Relaxed structures: GeSi4

In GeSi4, every Ge atom was replaced by C or Sn. Each began in the structure of GeSi4, and the atoms and the lattice relaxed within its symmetry.

GeSi4 (R-3m), relaxed in PBE (VASP):
{"group": "R-3m", "cell": {"a": 3.903, "c": 47.818}, "sites": [["Ge", "6c", 0, 0, 0.1761], ["Si", "6c", 0, 0, 0.0248], ["Si", "6c", 0, 0, 0.2266], ["Si", "6c", 0, 0, 0.3743], ["Si", "6c", 0, 0, 0.4239]]}

CSi4 (C2/m), relaxed in PBE (VASP):
{"group": "C2/m", "cell": {"a": 7.079, "b": 2.531, "c": 16.377, "beta": 99.63}, "sites": [["C", "4i", 0.2484, 0, 0.48], ["Si", "4i", 0.0256, 0.5, 0.729], ["Si", "4i", 0.1026, 0, 0.9435], ["Si", "4i", 0.1715, 0.5, 0.1562], ["Si", "4i", 0.2407, 0, 0.3634]]}

SnSi4 (R-3m), held on the lattice of GeSi4, relaxed in PBE (VASP):
{"group": "R-3m", "cell": {"a": 3.904, "c": 47.798}, "sites": [["Si", "6c", 0, 0, 0.0811], ["Si", "6c", 0, 0, 0.1291], ["Si", "6c", 0, 0, 0.2657], ["Si", "6c", 0, 0, 0.476], ["Sn", "6c", 0, 0, 0.3181]]}
